Relaxed structures: KZnP

Films of KZnP with (11-20) faces were cut to different thicknesses. Each has the bulk's composition, and bare surfaces. Indices refer to the conventional cell of the ordered crystal (P-6m2). The in-plane lattice was held at the bulk's, and all atoms relaxed.

KZnP (P-6m2), relaxed in r2SCAN+rVV10 (our DFT code):
{"group": "P-6m2", "cell": {"a": 4.04, "c": 5.061}, "sites": [["K", "1a", 0, 0, 0], ["P", "1f", "2/3", "1/3", 0.5], ["Zn", "1d", "1/3", "2/3", 0.5]]}

KZnP (P-6m2), relaxed in LDA (SIESTA):
{"group": "P-6m2", "cell": {"a": 4.015, "c": 4.941}, "sites": [["K", "1a", 0, 0, 0], ["P", "1f", "2/3", "1/3", 0.5], ["Zn", "1d", "1/3", "2/3", 0.5]]}

The (11-20) surface of KZnP (P-6m2), 6.0 Å film, relaxed in HSE06 (our DFT code):
9
Lattice="5.1562 0 0 0 7.0706 0 0 0 17.0317" pbc="T T F"
K 0 3.879 6.074
P 2.578 5.784 6.337
Zn 2.578 0.817 6.998
P 2.578 2.511 8.516
Zn 2.578 4.956 8.516
K 0 6.928 8.516
Zn 2.578 0.817 10.034
P 2.578 5.784 10.695
K 0 3.879 10.957

The (11-20) surface of KZnP (P-6m2), 6.0 Å film, relaxed in PBEsol (our DFT code):
9
Lattice="5.0701 0 0 0 6.9832 0 0 0 17.0317" pbc="T T F"
K 0 3.767 6.172
P 2.535 5.719 6.349
Zn 2.535 0.819 7.027
P 2.535 2.522 8.516
Zn 2.535 4.932 8.516
K 0 6.852 8.516
Zn 2.535 0.819 10.004
P 2.535 5.719 10.683
K 0 3.767 10.86

The (11-20) surface of KZnP (P-6m2), 6.0 Å film, relaxed in r2SCAN (our DFT code):
9
Lattice="5.1187 0 0 0 7.0193 0 0 0 17.0317" pbc="T T F"
K 0 3.782 6.126
P 2.559 5.761 6.349
Zn 2.559 0.826 7.019
P 2.559 2.522 8.516
Zn 2.559 4.946 8.516
K 0 6.889 8.516
Zn 2.559 0.826 10.013
P 2.559 5.761 10.682
K 0 3.782 10.905

The (11-20) surface of KZnP (P-6m2), 6.0 Å film, relaxed in r2SCAN+rVV10 (our DFT code):
9
Lattice="5.0615 0 0 0 6.9981 0 0 0 17.0317" pbc="T T F"
K 0 3.746 6.147
P 2.531 5.749 6.35
Zn 2.531 0.834 7.015
P 2.531 2.525 8.516
Zn 2.531 4.939 8.516
K 0 6.87 8.516
Zn 2.531 0.834 10.017
P 2.531 5.749 10.682
K 0 3.746 10.885

The (11-20) surface of KZnP (P-6m2), 6.0 Å film, relaxed in LDA (SIESTA):
9
Lattice="4.941 0 0 0 6.9535 0 0 0 17.0317" pbc="T T F"
K 0 3.686 6.319
P 2.47 5.699 6.335
Zn 2.47 0.817 7.046
P 2.47 2.547 8.516
Zn 2.47 4.982 8.516
K 0 6.834 8.516
Zn 2.47 0.817 9.986
K 0 3.686 10.713
P 2.47 5.699 10.697

The (11-20) surface of KZnP (P-6m2), 8.1 Å film, relaxed in HSE06 (our DFT code):
12
Lattice="5.1562 0 0 0 7.0706 0 0 0 19.0476" pbc="T T F"
K 0 3.908 5.961
P 2.578 5.774 6.311
Zn 2.578 0.778 7.024
Zn 2.578 4.814 8.409
P 2.578 2.43 8.536
K 0 7.043 8.664
K 0 3.507 10.384
P 2.578 5.966 10.512
Zn 2.578 1.278 10.638
Zn 2.578 4.314 12.024
P 2.578 2.239 12.737
K 0 0.373 13.087

The (11-20) surface of KZnP (P-6m2), 8.1 Å film, relaxed in PBEsol (our DFT code):
12
Lattice="5.0701 0 0 0 6.9832 0 0 0 19.0476" pbc="T T F"
K 0 3.767 6.102
P 2.535 5.701 6.349
Zn 2.535 0.782 7.045
Zn 2.535 4.787 8.442
P 2.535 2.431 8.535
K 0 6.974 8.664
K 0 3.483 10.384
P 2.535 5.923 10.512
Zn 2.535 1.295 10.606
Zn 2.535 4.273 12.003
P 2.535 2.209 12.699
K 0 0.275 12.946

The (11-20) surface of KZnP (P-6m2), 8.1 Å film, relaxed in r2SCAN (our DFT code):
12
Lattice="5.1187 0 0 0 7.0193 0 0 0 19.0476" pbc="T T F"
K 0 3.782 6.051
P 2.559 5.745 6.345
Zn 2.559 0.791 7.037
Zn 2.559 4.804 8.432
P 2.559 2.439 8.531
K 0 7.008 8.647
K 0 3.498 10.4
P 2.559 5.948 10.517
Zn 2.559 1.294 10.615
Zn 2.559 4.3 12.011
P 2.559 2.235 12.703
K 0 0.273 12.997

The (11-20) surface of KZnP (P-6m2), 8.1 Å film, relaxed in r2SCAN+rVV10 (our DFT code):
12
Lattice="5.0615 0 0 0 6.9981 0 0 0 19.0476" pbc="T T F"
K 0 3.735 6.083
P 2.531 5.729 6.349
Zn 2.531 0.796 7.031
Zn 2.531 4.799 8.438
P 2.531 2.44 8.528
K 0 6.995 8.652
K 0 3.496 10.395
P 2.531 5.939 10.52
Zn 2.531 1.3 10.609
Zn 2.531 4.295 12.017
P 2.531 2.23 12.698
K 0 0.236 12.964

The (11-20) surface of KZnP (P-6m2), 8.1 Å film, relaxed in LDA (SIESTA):
12
Lattice="4.941 0 0 0 6.9535 0 0 0 19.0476" pbc="T T F"
K 0 3.671 6.242
P 2.47 5.674 6.33
Zn 2.47 0.77 7.063
Zn 2.47 4.813 8.436
P 2.47 2.446 8.533
K 0 0.01 8.677
K 0 3.487 10.371
P 2.47 5.923 10.514
Zn 2.47 1.336 10.611
Zn 2.47 4.247 11.984
P 2.47 2.197 12.718
K 0 0.195 12.805

The (11-20) surface of KZnP (P-6m2), 10.1 Å film, relaxed in HSE06 (our DFT code):
15
Lattice="5.1562 0 0 0 7.0706 0 0 0 21.0634" pbc="T T F"
K 0 3.891 5.974
P 2.578 5.773 6.308
Zn 2.578 0.784 7.009
Zn 2.578 4.825 8.42
P 2.578 2.441 8.522
K 0 7.008 8.555
Zn 2.578 1.185 10.532
K 0 3.567 10.532
P 2.578 5.901 10.532
P 2.578 2.441 12.541
K 0 7.008 12.509
Zn 2.578 4.825 12.644
Zn 2.578 0.784 14.055
P 2.578 5.773 14.755
K 0 3.891 15.09

The (11-20) surface of KZnP (P-6m2), 10.1 Å film, relaxed in PBEsol (our DFT code):
15
Lattice="5.0701 0 0 0 6.9832 0 0 0 21.0634" pbc="T T F"
K 0 3.754 6.115
P 2.535 5.698 6.346
Zn 2.535 0.778 7.052
Zn 2.535 4.791 8.446
P 2.535 2.435 8.546
K 0 6.936 8.584
Zn 2.535 1.187 10.532
K 0 3.543 10.532
P 2.535 5.844 10.532
P 2.535 2.435 12.517
K 0 6.936 12.479
Zn 2.535 4.791 12.617
Zn 2.535 0.778 14.011
P 2.535 5.698 14.718
K 0 3.754 14.948

The (11-20) surface of KZnP (P-6m2), 10.1 Å film, relaxed in r2SCAN (our DFT code):
15
Lattice="5.1187 0 0 0 7.0193 0 0 0 21.0634" pbc="T T F"
K 0 3.769 6.058
P 2.559 5.74 6.339
Zn 2.559 0.787 7.038
Zn 2.559 4.81 8.438
P 2.559 2.442 8.534
K 0 6.97 8.562
Zn 2.559 1.191 10.532
K 0 3.562 10.532
P 2.559 5.875 10.532
P 2.559 2.442 12.529
K 0 6.97 12.502
Zn 2.559 4.81 12.625
Zn 2.559 0.787 14.026
P 2.559 5.74 14.725
K 0 3.769 15.006

The (11-20) surface of KZnP (P-6m2), 10.1 Å film, relaxed in r2SCAN+rVV10 (our DFT code):
15
Lattice="5.0615 0 0 0 6.9981 0 0 0 21.0634" pbc="T T F"
K 0 3.722 6.092
P 2.531 5.723 6.343
Zn 2.531 0.79 7.036
Zn 2.531 4.803 8.442
P 2.531 2.441 8.536
K 0 6.954 8.575
Zn 2.531 1.196 10.532
K 0 3.561 10.532
P 2.531 5.863 10.532
P 2.531 2.441 12.527
K 0 6.954 12.489
Zn 2.531 4.803 12.622
Zn 2.531 0.79 14.027
P 2.531 5.723 14.721
K 0 3.722 14.971

The (11-20) surface of KZnP (P-6m2), 10.1 Å film, relaxed in LDA (SIESTA):
15
Lattice="4.941 0 0 0 6.9535 0 0 0 21.0634" pbc="T T F"
K 0 3.656 6.267
P 2.47 5.669 6.332
Zn 2.47 0.765 7.077
Zn 2.47 4.81 8.442
P 2.47 2.445 8.552
K 0 6.92 8.605
Zn 2.47 1.199 10.532
K 0 3.543 10.532
P 2.47 5.835 10.532
P 2.47 2.445 12.511
K 0 6.92 12.458
Zn 2.47 4.81 12.622
Zn 2.47 0.765 13.986
P 2.47 5.669 14.731
K 0 3.656 14.796

The (11-20) surface of KZnP (P-6m2), 12.1 Å film, relaxed in HSE06 (our DFT code):
18
Lattice="5.1562 0 0 0 7.0706 0 0 0 23.0793" pbc="T T F"
K 0 3.893 5.949
P 2.578 5.768 6.298
Zn 2.578 0.78 6.995
Zn 2.578 4.817 8.406
P 2.578 2.432 8.512
K 0 7.012 8.566
K 0 3.559 10.441
Zn 2.578 1.186 10.538
P 2.578 5.905 10.517
Zn 2.578 4.722 12.542
K 0 0.024 12.639
P 2.578 2.369 12.562
K 0 3.476 14.513
P 2.578 5.968 14.568
Zn 2.578 1.282 14.673
Zn 2.578 4.315 16.084
P 2.578 2.233 16.781
K 0 0.358 17.131

The (11-20) surface of KZnP (P-6m2), 12.1 Å film, relaxed in PBEsol (our DFT code):
18
Lattice="5.0701 0 0 0 6.9832 0 0 0 23.0793" pbc="T T F"
K 0 3.748 6.109
P 2.535 5.688 6.356
Zn 2.535 0.773 7.046
P 2.535 2.424 8.542
Zn 2.535 4.781 8.455
K 0 6.935 8.604
Zn 2.535 1.187 10.538
K 0 3.533 10.465
P 2.535 5.847 10.54
P 2.535 2.355 12.54
Zn 2.535 4.679 12.541
K 0 0.041 12.614
K 0 3.443 14.476
P 2.535 5.916 14.537
Zn 2.535 1.289 14.624
Zn 2.535 4.265 16.034
P 2.535 2.196 16.723
K 0 0.257 16.97

The (11-20) surface of KZnP (P-6m2), 12.1 Å film, relaxed in r2SCAN (our DFT code):
18
Lattice="5.1187 0 0 0 7.0193 0 0 0 23.0793" pbc="T T F"
K 0 3.764 6.047
P 2.559 5.731 6.342
Zn 2.559 0.781 7.028
Zn 2.559 4.799 8.439
P 2.559 2.431 8.526
K 0 6.969 8.576
Zn 2.559 1.193 10.538
K 0 3.551 10.458
P 2.559 5.878 10.533
P 2.559 2.368 12.547
Zn 2.559 4.702 12.542
K 0 0.041 12.621
K 0 3.46 14.503
Zn 2.559 1.289 14.64
P 2.559 5.94 14.553
Zn 2.559 4.291 16.052
P 2.559 2.221 16.737
K 0 0.254 17.033

The (11-20) surface of KZnP (P-6m2), 12.1 Å film, relaxed in r2SCAN+rVV10 (our DFT code):
18
Lattice="5.0615 0 0 0 6.9981 0 0 0 23.0793" pbc="T T F"
K 0 3.713 6.086
P 2.531 5.712 6.351
Zn 2.531 0.783 7.027
Zn 2.531 4.791 8.448
P 2.531 2.429 8.529
K 0 6.952 8.591
Zn 2.531 1.196 10.537
K 0 3.548 10.466
P 2.531 5.866 10.538
P 2.531 2.367 12.541
Zn 2.531 4.695 12.543
K 0 0.049 12.614
K 0 3.453 14.488
Zn 2.531 1.292 14.631
P 2.531 5.928 14.55
Zn 2.531 4.282 16.052
P 2.531 2.213 16.728
K 0 0.214 16.993

The (11-20) surface of KZnP (P-6m2), 12.1 Å film, relaxed in LDA (SIESTA):
18
Lattice="4.941 0 0 0 6.9535 0 0 0 23.0793" pbc="T T F"
K 0 3.647 6.263
P 2.47 5.656 6.345
Zn 2.47 0.756 7.075
Zn 2.47 4.798 8.455
P 2.47 2.432 8.551
K 0 6.915 8.631
Zn 2.47 1.196 10.54
K 0 3.531 10.473
P 2.47 5.835 10.544
P 2.47 2.358 12.536
Zn 2.47 4.673 12.54
K 0 0.055 12.607
K 0 3.438 14.448
P 2.47 5.909 14.528
Zn 2.47 1.322 14.625
Zn 2.47 4.233 16.004
P 2.47 2.179 16.734
K 0 0.17 16.816
